Relaxed structures: Sr2ZnGa2

Films of Sr2ZnGa2 with (010) faces were cut to different thicknesses. Each has the bulk's composition, and bare surfaces. Indices refer to the conventional cell of the ordered crystal (C2/m). The in-plane lattice was held at the bulk's, and all atoms relaxed.

The (010) surface of Sr2ZnGa2 (C2/m), 4.7 Å film, relaxed in PBEsol:
20
Lattice="11.2149 -0.0081 0 -5.0738 9.5958 0 0 0 15.3568" pbc="T T F"
Sr 0.653 1.784 5.889
Sr 5.488 7.804 5.889
Sr 5.873 3.418 6.293
Sr 0.268 6.169 6.293
Ga -1.854 3.747 6.525
Ga 7.995 5.841 6.525
Zn 8.78 1.196 6.887
Zn -2.639 8.391 6.887
Ga 2.214 3.987 7.492
Ga 3.927 5.601 7.492
Ga 6.464 0.803 7.864
Ga -0.323 8.785 7.864
Zn -0.102 3.593 8.47
Zn 6.243 5.994 8.47
Ga 10.532 1.043 8.832
Ga -4.391 8.545 8.832
Sr 2.805 1.372 9.064
Sr 3.336 8.216 9.064
Sr 8.025 3.006 9.467
Sr -1.884 6.582 9.467

The (010) surface of Sr2ZnGa2 (C2/m), 4.7 Å film, relaxed in r2SCAN:
20
Lattice="11.3286 0.0199 0 -5.1011 9.7005 0 0 0 15.3568" pbc="T T F"
Sr 0.633 1.826 5.854
Sr 5.595 7.895 5.854
Sr 5.95 3.467 6.285
Sr 0.277 6.254 6.285
Ga -1.86 3.812 6.542
Ga 8.087 5.909 6.542
Zn 8.839 1.263 6.898
Zn -2.611 8.457 6.898
Ga 2.273 4.043 7.459
Ga 3.954 5.677 7.459
Ga 6.505 0.827 7.898
Ga -0.277 8.894 7.898
Zn -0.061 3.607 8.458
Zn 6.288 6.113 8.458
Ga 10.638 1.058 8.815
Ga -4.41 8.662 8.815
Sr 2.828 1.403 9.072
Sr 3.4 8.317 9.072
Sr 8.145 3.044 9.503
Sr -1.918 6.676 9.503

The (010) surface of Sr2ZnGa2 (C2/m), 7.1 Å film, relaxed in PBEsol:
30
Lattice="11.2149 -0.0081 0 -5.0738 9.5958 0 0 0 17.7137" pbc="T T F"
Ga 6.448 0.868 6.443
Sr 4.91 3.842 6.377
Sr 1.231 5.746 6.377
Ga -0.307 8.719 6.443
Sr 0.94 1.772 6.457
Ga -1.535 3.965 6.54
Ga 7.676 5.623 6.54
Sr 5.201 7.816 6.457
Zn 8.915 1.372 6.569
Zn -2.774 8.215 6.569
Ga 10.161 0.797 8.857
Sr 3.854 0.913 8.857
Sr 7.657 3.036 8.857
Zn -0.231 3.585 8.857
Ga 2.369 3.717 8.857
Ga 3.772 5.871 8.857
Zn 6.372 6.003 8.857
Sr -1.516 6.551 8.857
Sr 2.287 8.674 8.857
Ga -4.02 8.79 8.857
Zn 8.915 1.372 11.145
Zn -2.774 8.215 11.145
Ga -1.535 3.965 11.174
Ga 7.676 5.623 11.174
Ga 6.448 0.868 11.271
Sr 0.94 1.772 11.256
Sr 4.91 3.842 11.337
Sr 1.231 5.746 11.337
Sr 5.201 7.816 11.256
Ga -0.307 8.719 11.271

The (010) surface of Sr2ZnGa2 (C2/m), 7.1 Å film, relaxed in r2SCAN:
30
Lattice="11.3286 0.0199 0 -5.1011 9.7005 0 0 0 17.7137" pbc="T T F"
Sr 4.99 3.89 6.326
Sr 1.237 5.83 6.326
Ga 6.498 0.873 6.429
Sr 0.92 1.819 6.439
Sr 5.307 7.902 6.439
Ga -0.271 8.848 6.429
Zn 8.98 1.408 6.545
Ga -1.554 4.024 6.516
Ga 7.782 5.697 6.516
Zn -2.753 8.312 6.545
Ga 10.268 0.823 8.857
Sr 3.874 0.934 8.857
Sr 7.772 3.086 8.857
Zn -0.218 3.661 8.857
Ga 2.403 3.789 8.857
Ga 3.825 5.932 8.857
Zn 6.446 6.059 8.857
Sr -1.545 6.635 8.857
Sr 2.353 8.787 8.857
Ga -4.041 8.898 8.857
Zn 8.98 1.408 11.169
Ga -1.554 4.024 11.198
Ga 7.782 5.697 11.198
Zn -2.753 8.312 11.169
Ga 6.498 0.873 11.285
Sr 0.92 1.819 11.274
Sr 5.307 7.902 11.274
Ga -0.271 8.848 11.285
Sr 4.99 3.89 11.388
Sr 1.237 5.83 11.388

The (010) surface of Sr2ZnGa2 (C2/m), 9.4 Å film, relaxed in PBEsol:
40
Lattice="11.2149 -0.0081 0 -5.0738 9.5958 0 0 0 20.0705" pbc="T T F"
Sr 5.047 3.782 6.403
Sr 1.094 5.805 6.403
Ga 6.445 0.861 6.483
Sr 0.943 1.736 6.484
Ga -1.579 3.928 6.503
Ga 7.72 5.66 6.503
Sr 5.198 7.852 6.484
Ga -0.304 8.727 6.483
Zn 8.885 1.421 6.599
Zn -2.744 8.167 6.599
Ga 2.398 3.688 8.6
Ga 3.743 5.9 8.6
Ga 10.14 0.809 8.83
Zn -0.251 3.585 8.815
Zn 6.392 6.003 8.815
Ga -3.999 8.779 8.83
Sr 3.93 0.84 8.974
Sr 7.718 3.034 9.005
Sr -1.577 6.553 9.005
Sr 2.211 8.748 8.974
Sr 0.96 1.756 11.065
Sr 4.748 3.95 11.097
Sr 1.393 5.637 11.097
Sr 5.181 7.832 11.065
Ga -1.463 3.981 11.24
Ga 7.604 5.607 11.24
Zn 8.929 1.205 11.255
Zn -2.788 8.383 11.255
Ga 6.28 1.102 11.471
Ga -0.139 8.486 11.471
Zn -0.207 3.369 13.472
Zn 6.348 6.219 13.472
Ga 10.257 0.862 13.568
Sr 7.735 3.054 13.587
Ga 2.233 3.929 13.588
Ga 3.908 5.659 13.588
Sr -1.594 6.533 13.587
Ga -4.116 8.726 13.568
Sr 3.631 1.007 13.668
Sr 2.511 8.58 13.668

The (010) surface of Sr2ZnGa2 (C2/m), 9.4 Å film, relaxed in r2SCAN:
40
Lattice="11.3286 0.0199 0 -5.1011 9.7005 0 0 0 20.0705" pbc="T T F"
Ga 6.516 0.844 6.429
Sr 0.943 1.777 6.446
Sr 5.155 3.815 6.373
Sr 1.072 5.906 6.373
Sr 5.284 7.943 6.446
Ga -0.289 8.876 6.429
Ga -1.607 3.972 6.464
Ga 7.834 5.748 6.464
Zn 8.946 1.48 6.57
Zn -2.718 8.241 6.57
Ga 2.447 3.748 8.559
Ga 3.78 5.973 8.559
Ga 10.246 0.825 8.783
Zn -0.232 3.665 8.779
Zn 6.46 6.056 8.779
Ga -4.018 8.896 8.783
Sr 3.971 0.848 8.978
Sr 7.847 3.083 9.034
Sr -1.62 6.638 9.034
Sr 2.256 8.872 8.978
Sr 0.931 1.787 11.037
Sr 5.297 7.933 11.037
Sr 4.807 4.022 11.092
Sr 1.42 5.698 11.092
Zn 9.01 1.205 11.291
Ga -1.468 4.046 11.288
Ga 7.695 5.675 11.288
Zn -2.783 8.515 11.291
Ga 6.331 1.123 11.512
Ga -0.104 8.598 11.512
Zn -0.168 3.39 13.501
Zn 6.395 6.33 13.501
Ga 10.385 0.898 13.607
Sr 7.835 3.093 13.625
Ga 2.262 4.026 13.642
Ga 3.966 5.695 13.642
Sr -1.608 6.627 13.625
Ga -4.157 8.822 13.607
Sr 3.623 1.055 13.697
Sr 2.605 8.665 13.697
